Relaxed structures: TiS2I2

Sheets with different numbers of (001) layers were taken from layered TiS2I2, stacked as in the bulk. Indices refer to the conventional cell of the ordered crystal (P-1). Each sheet stands free in vacuum, and its atoms and in-plane lattice relaxed.

TiS2I2 (P-1), relaxed in HSE06+D3 (VASP):
{"group": "P-1", "cell": {"a": 6.883, "b": 6.896, "c": 7.799, "alpha": 68.67, "beta": 64.57, "gamma": 61.82}, "sites": [["I", "2i", 0.06, 0.1784, 0.2614], ["I", "2i", 0.4676, 0.5837, 0.2624], ["S", "2i", 0.2176, 0.2197, 0.6027], ["S", "2i", 0.3801, 0.9506, 0.7753], ["Ti", "2i", 0.3673, 0.8682, 0.4992]]}

TiS2I2 (P-1), relaxed in rVV10 (our DFT code):
{"group": "P-1", "cell": {"a": 6.956, "b": 6.974, "c": 7.647, "alpha": 86.96, "beta": 63.24, "gamma": 61.91}, "sites": [["I", "2i", 0.283, 0.411, 0.2508], ["I", "2i", 0.3131, 0.1917, 0.7502], ["S", "2i", 0.1587, 0.9484, 0.2084], ["S", "2i", 0.1814, 0.777, 0.6098], ["Ti", "2i", 0.1342, 0.1303, 0.4982]]}

TiS2I2 (P-1), relaxed in r2SCAN+D3(BJ) (our DFT code):
{"group": "P-1", "cell": {"a": 6.89, "b": 6.905, "c": 7.687, "alpha": 68.52, "beta": 63.74, "gamma": 62.14}, "sites": [["I", "2i", 0.0611, 0.1865, 0.2547], ["I", "2i", 0.4651, 0.5868, 0.256], ["S", "2i", 0.2135, 0.2206, 0.6075], ["S", "2i", 0.3744, 0.9491, 0.7841], ["Ti", "2i", 0.367, 0.8684, 0.4988]]}

TiS2I2 (P-1), relaxed in vdW-DF-C09 (SIESTA):
{"group": "P-1", "cell": {"a": 6.845, "b": 6.866, "c": 7.519, "alpha": 87.05, "beta": 63.66, "gamma": 61.84}, "sites": [["I", "2i", 0.282, 0.413, 0.251], ["I", "2i", 0.3161, 0.1921, 0.751], ["S", "2i", 0.1586, 0.9476, 0.2049], ["S", "2i", 0.1883, 0.7712, 0.608], ["Ti", "2i", 0.1347, 0.1295, 0.4979]]}

A sheet of TiS2I2 (P-1), 1 layer, relaxed in HSE06+D3 (VASP):
10
Lattice="6.8927 0.0019 0 -3.253 6.0768 0 0 0 16.8998" pbc="T T F"
S 1.644 0.576 6.545
I 4.953 1.409 6.796
I 0.816 3.886 6.796
S -2.431 5.28 7.757
Ti 0.358 1.488 8.45
Ti -0.198 5.95 8.45
S 2.591 2.158 9.143
I -0.656 3.551 10.103
I 2.1 6.031 10.103
S 1.769 0.785 10.355

A sheet of TiS2I2 (P-1), 1 layer, relaxed in rVV10 (our DFT code):
10
Lattice="6.9559 -0.0056 0 -3.2894 6.129 0 0 0 16.8998" pbc="T T F"
S 1.662 0.584 6.496
I 4.997 1.482 6.767
I 0.879 3.948 6.767
S -2.474 5.299 7.732
Ti 0.364 1.497 8.45
Ti -0.21 6 8.45
S 2.628 2.198 9.168
I -0.725 3.549 10.133
I 2.113 6.01 10.133
S 1.781 0.784 10.404

A sheet of TiS2I2 (P-1), 1 layer, relaxed in r2SCAN+D3(BJ) (our DFT code):
10
Lattice="6.9031 0.0137 0 -3.2474 6.0915 0 0 0 16.8998" pbc="T T F"
S 1.651 0.586 6.526
I 4.964 1.466 6.786
I 0.862 3.922 6.786
S -2.43 5.286 7.743
Ti 0.359 1.495 8.45
Ti -0.186 5.968 8.45
S 2.604 2.177 9.157
I -0.689 3.541 10.114
I 2.113 6.01 10.114
S 1.77 0.786 10.374

A sheet of TiS2I2 (P-1), 1 layer, relaxed in vdW-DF-C09 (SIESTA):
10
Lattice="6.8397 -0.0092 0 -3.2377 6.0249 0 0 0 16.8998" pbc="T T F"
S 1.63 0.568 6.499
I 4.9 1.459 6.782
I 0.872 3.871 6.782
S -2.456 5.175 7.764
Ti 0.357 1.471 8.45
Ti -0.21 5.897 8.45
S 2.603 2.193 9.136
I -0.725 3.497 10.118
I 2.087 5.9 10.118
S 1.754 0.775 10.4

A sheet of TiS2I2 (P-1), 2 layers, relaxed in HSE06+D3 (VASP):
20
Lattice="6.8897 -0.0001 0 -3.2533 6.0803 0 0 0 23.5893" pbc="T T F"
S 1.626 0.555 6.407
I 4.933 1.381 6.658
I 0.798 3.86 6.659
S -2.45 5.257 7.61
Ti 0.342 1.459 8.313
Ti -0.218 5.929 8.308
S 2.572 2.133 9.013
I -0.685 3.522 9.952
I 2.075 5.991 9.957
S 1.752 0.75 10.212
S 5.07 1.971 13.377
I 1.495 2.811 13.632
I -2.635 5.28 13.637
S 4.251 0.588 14.576
Ti -0.408 1.262 15.276
Ti 3.787 2.873 15.281
S -0.87 3.545 15.98
I 1.89 1.34 16.931
I 2.772 4.941 16.93
S 5.196 2.166 17.182

A sheet of TiS2I2 (P-1), 2 layers, relaxed in rVV10 (our DFT code):
20
Lattice="6.9556 -0.0026 0 -3.2866 6.1396 0 0 0 23.5893" pbc="T T F"
S 1.682 0.581 6.489
I 5.018 1.464 6.759
I 0.894 3.936 6.759
S -2.452 5.298 7.714
Ti 0.387 1.482 8.447
Ti -0.187 6.004 8.435
S 2.648 2.195 9.165
I -0.729 3.534 10.107
I 2.125 5.971 10.116
S 1.812 0.767 10.394
S 5.076 1.978 13.195
I 1.476 2.914 13.473
I -2.626 5.353 13.483
S 4.239 0.55 14.424
Ti -0.456 1.266 15.142
Ti 3.787 2.88 15.154
S -0.903 3.589 15.875
I 1.869 1.282 16.831
I 2.707 4.948 16.831
S 5.205 2.164 17.1

A sheet of TiS2I2 (P-1), 2 layers, relaxed in r2SCAN+D3(BJ) (our DFT code):
20
Lattice="6.8984 0.0131 0 -3.2457 6.0949 0 0 0 23.5893" pbc="T T F"
S 1.658 0.58 6.489
I 4.967 1.448 6.748
I 0.868 3.906 6.748
S -2.423 5.275 7.695
Ti 0.369 1.478 8.415
Ti -0.178 5.962 8.407
S 2.608 2.168 9.129
I -0.7 3.523 10.06
I 2.111 5.972 10.067
S 1.781 0.762 10.333
S 5.055 1.982 13.256
I 1.48 2.867 13.522
I -2.607 5.303 13.53
S 4.228 0.575 14.46
Ti -0.43 1.253 15.174
Ti 3.769 2.877 15.182
S -0.885 3.551 15.894
I 1.869 1.296 16.841
I 2.723 4.933 16.841
S 5.179 2.164 17.101

A sheet of TiS2I2 (P-1), 2 layers, relaxed in vdW-DF-C09 (SIESTA):
20
Lattice="6.8412 -0.006 0 -3.2356 6.0397 0 0 0 23.5893" pbc="T T F"
S 1.654 0.583 6.538
I 4.924 1.456 6.819
I 0.888 3.876 6.82
S -2.433 5.193 7.787
Ti 0.381 1.469 8.493
Ti -0.186 5.921 8.48
S 2.622 2.204 9.185
I -0.728 3.5 10.133
I 2.102 5.88 10.145
S 1.784 0.767 10.437
S 4.988 1.929 13.153
I 1.435 2.856 13.445
I -2.576 5.242 13.457
S 4.15 0.492 14.404
Ti -0.45 1.233 15.096
Ti 3.723 2.815 15.109
S -0.872 3.549 15.802
I 1.848 1.24 16.77
I 2.649 4.86 16.769
S 5.118 2.113 17.051
